Relaxed structures from a DFT study of Mg on Al's site in AlSb (F-43m)

They can include metastable forms and reference structures, such as a clean host or a free molecule. Learned potentials proposed many of the starting structures, and made any amorphous part.

A periodic cell (Al26MgSb27, charge -1), relaxed in r2SCAN+rVV10:
54
Lattice="9.2372 0 -9.2372 0 9.2372 -9.2372 9.2372 9.2372 0" pbc="T T T"
Al 12.31 12.313 -18.449
Al 15.396 15.396 -18.442
Sb 10.803 10.809 -16.91
Sb 13.852 13.849 -16.941
Sb 16.895 16.904 -16.892
Al 12.31 9.268 -15.401
Al 9.26 12.31 -15.403
Al 15.39 12.316 -15.388
Al 12.317 15.385 -15.395
Al 18.445 15.398 -15.391
Al 15.389 18.45 -15.391
Sb 10.775 7.703 -13.867
Sb 7.691 10.782 -13.866
Sb 13.856 10.766 -13.855
Sb 10.77 13.847 -13.863
Sb 16.941 13.852 -13.85
Sb 13.854 16.934 -13.856
Al 12.313 6.169 -12.311
Al 9.235 9.239 -12.324
Al 15.403 9.264 -12.309
Al 6.165 12.322 -12.309
Al 12.321 12.314 -12.322
Al 18.45 12.312 -12.312
Al 9.274 15.394 -12.315
Al 15.394 15.388 -12.316
Al 12.323 18.45 -12.318
Sb 10.779 4.613 -10.78
Sb 7.696 7.7 -10.776
Sb 13.87 7.701 -10.772
Sb 4.611 10.784 -10.779
Sb 10.776 10.778 -10.775
Sb 16.906 10.813 -10.804
Sb 7.703 13.876 -10.773
Sb 13.857 13.852 -10.771
Sb 10.821 16.903 -10.814
Al 15.396 12.313 -9.263
Al 12.32 15.397 -9.262
Al 9.236 6.149 -9.238
Al 6.151 9.24 -9.236
Al 12.325 9.238 -9.235
Al 9.24 12.326 -9.234
Mg 9.235 18.458 -9.239
Sb 7.692 4.612 -7.697
Sb 4.609 7.703 -7.696
Sb 10.776 7.698 -7.698
Sb 7.7 10.779 -7.696
Sb 13.863 10.783 -7.693
Sb 10.777 13.876 -7.696
Al 6.164 6.168 -6.16
Al 12.312 12.32 -6.16
Al 9.24 9.237 -6.148
Sb 4.62 4.628 -4.617
Sb 7.703 7.699 -4.602
Sb 10.781 10.781 -4.607

A periodic cell (Al63MgSb64, charge -1), relaxed in r2SCAN+rVV10:
128
Lattice="-12.3163 0 12.3163 0 12.3163 12.3163 -12.3163 12.3163 0" pbc="T T T"
Al -6.153 3.079 3.078
Al -9.241 6.169 3.076
Sb -4.619 4.628 4.619
Sb -7.698 7.709 4.618
Sb -10.781 10.78 4.609
Sb -13.86 13.857 4.609
Al -12.323 12.317 6.148
Al -9.238 3.079 6.164
Al -3.078 3.079 6.153
Al -12.32 6.163 6.161
Al -6.158 6.169 6.159
Al -9.243 9.25 6.156
Al -9.239 15.393 6.152
Sb -7.697 4.628 7.698
Sb -10.778 7.705 7.698
Sb -4.616 7.707 7.701
Sb -13.863 10.779 7.694
Sb -7.695 10.781 7.702
Sb -16.939 13.861 7.694
Sb -10.782 13.856 7.693
Sb -13.859 16.941 7.693
Al -6.163 3.079 9.24
Al -9.245 6.16 9.242
Al -3.073 6.167 9.242
Al -12.323 9.242 9.237
Al -6.153 9.246 9.248
Al -15.4 12.32 9.234
Al -9.237 12.324 9.237
Al -12.315 15.402 9.233
Al -6.155 15.394 9.239
Sb -10.777 4.611 10.776
Sb -13.855 7.695 10.778
Sb -7.7 7.702 10.777
Sb -16.938 10.779 10.772
Sb -10.779 10.784 10.776
Sb -4.607 10.778 10.783
Sb -20.022 13.856 10.773
Sb -13.858 13.864 10.774
Sb -7.694 13.857 10.784
Sb -16.936 16.941 10.774
Sb -10.775 16.939 10.777
Sb -13.853 20.025 10.779
Al -12.317 6.148 12.315
Al -18.472 6.163 12.314
Al -6.161 6.161 12.318
Al -15.395 9.242 12.312
Al -9.239 9.241 12.319
Al -18.484 12.316 12.311
Al -12.316 12.327 12.316
Al -6.149 12.316 12.321
Al -21.553 15.394 12.338
Al -15.397 15.403 12.318
Al -9.233 15.403 12.319
Al -12.315 18.483 12.317
Al -15.399 21.547 12.347
Mg -12.317 24.619 12.315
Sb -16.937 13.854 13.85
Sb -20.007 16.941 13.849
Sb -13.857 4.61 13.854
Sb -16.933 7.704 13.855
Sb -10.778 7.694 13.853
Sb -20.023 10.779 13.852
Sb -13.853 10.784 13.856
Sb -7.694 10.778 13.858
Sb -23.056 13.895 13.892
Sb -10.773 13.862 13.86
Sb -4.611 13.856 13.859
Sb -13.855 16.94 13.858
Sb -7.693 16.943 13.861
Sb -16.947 20.004 13.858
Sb -10.778 20.026 13.855
Sb -13.902 23.048 13.903
Al -15.39 6.159 15.389
Al -18.476 9.249 15.389
Al -12.311 9.24 15.395
Al -21.556 12.341 15.393
Al -15.394 12.323 15.397
Al -9.233 12.318 15.399
Al -24.611 15.394 15.394
Al -18.478 15.393 15.393
Al -12.314 15.403 15.401
Al -21.555 18.468 15.393
Al -15.399 18.474 15.399
Al -18.477 21.549 15.4
Al -12.345 21.548 15.401
Al -15.402 24.605 15.401
Sb -13.856 7.701 16.933
Sb -16.93 10.78 16.937
Sb -10.771 10.777 16.939
Sb -20.007 13.849 16.941
Sb -13.849 13.857 16.94
Sb -7.694 13.859 16.939
Sb -23.1 16.942 16.941
Sb -16.933 16.925 16.933
Sb -10.773 16.943 16.941
Sb -20.015 20.004 16.933
Sb -13.86 20.005 16.947
Sb -16.947 23.092 16.945
Al -12.313 6.161 18.472
Al -15.385 9.246 18.48
Al -18.473 12.32 18.475
Al -12.311 12.315 18.484
Al -15.393 15.394 18.48
Al -18.475 18.463 18.474
Al -21.546 21.549 18.473
Al -15.403 21.549 18.476
Al -18.475 24.629 18.475
Sb -13.849 10.777 20.026
Sb -16.941 13.851 20.009
Sb -10.773 13.856 20.021
Sb -20.017 16.924 20.015
Sb -13.85 16.943 20.007
Sb -23.089 20.004 20.002
Sb -16.935 20.004 20.014
Sb -20.003 23.092 20.004
Al -21.549 18.474 21.55
Al -18.472 21.549 21.548
Al -21.548 24.605 21.548
Al -15.394 12.34 21.555
Al -12.339 15.395 21.552
Al -15.396 18.469 21.555
Al -24.601 21.547 21.55
Sb -23.045 23.047 23.048
Sb -13.894 13.896 23.055
Sb -16.944 16.943 23.099
Sb -20.002 20.005 23.09
Al -15.398 15.394 24.609
Al -21.548 21.548 24.605

A periodic cell (Al26MgSb27, charge -1), relaxed in HSE06:
54
Lattice="9.2372 0 -9.2372 0 9.2372 -9.2372 9.2372 9.2372 0" pbc="T T T"
Al 12.31 12.313 -18.449
Al 15.396 15.396 -18.442
Sb 10.803 10.809 -16.91
Sb 13.852 13.849 -16.941
Sb 16.895 16.904 -16.892
Al 12.31 9.268 -15.401
Al 9.26 12.31 -15.403
Al 15.39 12.316 -15.388
Al 12.317 15.385 -15.395
Al 18.445 15.398 -15.391
Al 15.389 18.45 -15.391
Sb 10.775 7.703 -13.867
Sb 7.691 10.782 -13.866
Sb 13.856 10.766 -13.855
Sb 10.77 13.847 -13.863
Sb 16.941 13.852 -13.85
Sb 13.854 16.934 -13.856
Al 12.313 6.169 -12.311
Al 9.235 9.239 -12.324
Al 15.403 9.264 -12.309
Al 6.165 12.322 -12.309
Al 12.321 12.314 -12.322
Al 18.45 12.312 -12.312
Al 9.274 15.394 -12.315
Al 15.394 15.388 -12.316
Al 12.323 18.45 -12.318
Sb 10.779 4.613 -10.78
Sb 7.696 7.7 -10.776
Sb 13.87 7.701 -10.772
Sb 4.611 10.784 -10.779
Sb 10.776 10.778 -10.775
Sb 16.906 10.813 -10.804
Sb 7.703 13.876 -10.773
Sb 13.857 13.852 -10.771
Sb 10.821 16.903 -10.814
Al 15.396 12.313 -9.263
Al 12.32 15.397 -9.262
Al 9.236 6.149 -9.238
Al 6.151 9.24 -9.236
Al 12.325 9.238 -9.235
Al 9.24 12.326 -9.234
Mg 9.235 18.458 -9.239
Sb 7.692 4.612 -7.697
Sb 4.609 7.703 -7.696
Sb 10.776 7.698 -7.698
Sb 7.7 10.779 -7.696
Sb 13.863 10.783 -7.693
Sb 10.777 13.876 -7.696
Al 6.164 6.168 -6.16
Al 12.312 12.32 -6.16
Al 9.24 9.237 -6.148
Sb 4.62 4.628 -4.617
Sb 7.703 7.699 -4.602
Sb 10.781 10.781 -4.607

A periodic cell (Al26MgSb27, net moment 1 μB), relaxed in HSE06:
54
Lattice="9.2372 0 -9.2372 0 9.2372 -9.2372 9.2372 9.2372 0" pbc="T T T"
Al 12.307 12.32 -18.451
Al 15.381 15.392 -18.462
Sb 10.804 10.799 -16.907
Sb 13.847 13.846 -16.933
Sb 16.872 16.861 -16.87
Al 9.226 6.155 -15.378
Al 12.313 9.268 -15.398
Al 9.261 12.32 -15.405
Al 15.389 12.318 -15.39
Sb 10.779 7.701 -13.859
Sb 7.703 10.784 -13.857
Sb 13.855 10.765 -13.856
Sb 10.777 13.846 -13.864
Sb 13.855 16.929 -13.856
Sb 16.932 13.847 -13.848
Al 6.162 6.164 -12.31
Al 12.314 6.169 -12.312
Al 9.239 9.241 -12.32
Al 15.398 9.268 -12.313
Al 12.321 12.318 -12.322
Al 18.45 12.322 -12.307
Al 9.252 15.392 -12.329
Sb 10.777 4.613 -10.777
Sb 7.701 7.702 -10.772
Sb 13.861 7.701 -10.778
Sb 4.618 10.784 -10.77
Sb 10.777 10.778 -10.776
Sb 16.905 10.802 -10.806
Sb 13.863 13.846 -10.779
Sb 7.7 13.861 -10.774
Sb 10.842 16.861 -10.837
Al 15.403 12.322 -9.259
Al 3.097 6.155 -9.245
Al 9.237 6.155 -9.237
Al 6.155 9.241 -9.234
Al 12.32 9.241 -9.238
Al 9.238 12.323 -9.235
Mg 9.235 18.452 -9.239
Sb 7.697 4.613 -7.696
Sb 4.616 7.701 -7.693
Sb 10.772 7.701 -7.701
Sb 7.698 10.777 -7.695
Sb 13.857 10.783 -7.702
Sb 10.777 13.86 -7.696
Al 6.155 0.016 -6.154
Al 3.08 3.089 -6.156
Al 6.163 6.168 -6.158
Al 12.311 6.162 -6.163
Al 9.236 9.241 -6.152
Sb 4.62 4.625 -4.616
Sb 7.697 7.701 -4.611
Sb 10.772 10.783 -4.614
Al 3.083 0.016 -3.08
Al 6.161 3.089 -3.076

A periodic cell (Al26MgSb27, charge -1), relaxed in DD-RSH-CAM:
54
Lattice="9.2372 0 -9.2372 0 9.2372 -9.2372 9.2372 9.2372 0" pbc="T T T"
Al 12.31 12.313 -18.449
Al 15.396 15.396 -18.442
Sb 10.803 10.809 -16.91
Sb 13.852 13.849 -16.941
Sb 16.895 16.904 -16.892
Al 12.31 9.268 -15.401
Al 9.26 12.31 -15.403
Al 15.39 12.316 -15.388
Al 12.317 15.385 -15.395
Al 18.445 15.398 -15.391
Al 15.389 18.45 -15.391
Sb 10.775 7.703 -13.867
Sb 7.691 10.782 -13.866
Sb 13.856 10.766 -13.855
Sb 10.77 13.847 -13.863
Sb 16.941 13.852 -13.85
Sb 13.854 16.934 -13.856
Al 12.313 6.169 -12.311
Al 9.235 9.239 -12.324
Al 15.403 9.264 -12.309
Al 6.165 12.322 -12.309
Al 12.321 12.314 -12.322
Al 18.45 12.312 -12.312
Al 9.274 15.394 -12.315
Al 15.394 15.388 -12.316
Al 12.323 18.45 -12.318
Sb 10.779 4.613 -10.78
Sb 7.696 7.7 -10.776
Sb 13.87 7.701 -10.772
Sb 4.611 10.784 -10.779
Sb 10.776 10.778 -10.775
Sb 16.906 10.813 -10.804
Sb 7.703 13.876 -10.773
Sb 13.857 13.852 -10.771
Sb 10.821 16.903 -10.814
Al 15.396 12.313 -9.263
Al 12.32 15.397 -9.262
Al 9.236 6.149 -9.238
Al 6.151 9.24 -9.236
Al 12.325 9.238 -9.235
Al 9.24 12.326 -9.234
Mg 9.235 18.458 -9.239
Sb 7.692 4.612 -7.697
Sb 4.609 7.703 -7.696
Sb 10.776 7.698 -7.698
Sb 7.7 10.779 -7.696
Sb 13.863 10.783 -7.693
Sb 10.777 13.876 -7.696
Al 6.164 6.168 -6.16
Al 12.312 12.32 -6.16
Al 9.24 9.237 -6.148
Sb 4.62 4.628 -4.617
Sb 7.703 7.699 -4.602
Sb 10.781 10.781 -4.607

A periodic cell (Al26MgSb27, net moment 1 μB), relaxed in DD-RSH-CAM:
54
Lattice="9.2372 0 -9.2372 0 9.2372 -9.2372 9.2372 9.2372 0" pbc="T T T"
Al 12.306 12.318 -18.451
Al 15.385 15.394 -18.455
Sb 10.798 10.796 -16.913
Sb 13.846 13.843 -16.937
Sb 16.88 16.874 -16.878
Al 12.31 9.272 -15.402
Al 9.261 12.318 -15.406
Al 15.389 12.32 -15.389
Al 18.457 15.396 -15.382
Sb 10.778 7.7 -13.864
Sb 7.699 10.783 -13.861
Sb 13.855 10.762 -13.856
Sb 10.775 13.844 -13.865
Sb 13.855 16.934 -13.856
Sb 16.936 13.845 -13.848
Al 6.159 6.162 -12.315
Al 12.315 6.172 -12.312
Al 9.237 9.242 -12.322
Al 15.401 9.271 -12.309
Al 12.322 12.319 -12.323
Al 18.45 12.32 -12.307
Al 9.259 15.395 -12.325
Sb 10.779 4.611 -10.779
Sb 7.698 7.698 -10.775
Sb 13.866 7.699 -10.776
Sb 4.615 10.783 -10.773
Sb 10.777 10.777 -10.777
Sb 16.911 10.799 -10.8
Sb 13.863 13.845 -10.776
Sb 7.702 13.866 -10.773
Sb 10.835 16.875 -10.829
Al 3.092 6.157 -9.251
Al 15.402 12.32 -9.26
Al 9.236 6.154 -9.237
Al 6.153 9.241 -9.234
Al 12.322 9.241 -9.237
Al 9.239 12.326 -9.235
Mg 9.235 18.45 -9.239
Sb 7.694 4.61 -7.695
Sb 4.611 7.699 -7.693
Sb 10.775 7.697 -7.699
Sb 7.698 10.777 -7.696
Sb 13.86 10.782 -7.699
Sb 10.776 13.865 -7.696
Al 6.155 0.008 -6.154
Al 3.077 3.088 -6.158
Al 6.164 6.172 -6.157
Al 12.315 6.16 -6.159
Al 9.237 9.241 -6.151
Sb 4.62 4.622 -4.617
Sb 7.699 7.699 -4.605
Sb 10.774 10.782 -4.612
Al 3.083 0.009 -3.08
Al 6.164 3.09 -3.073
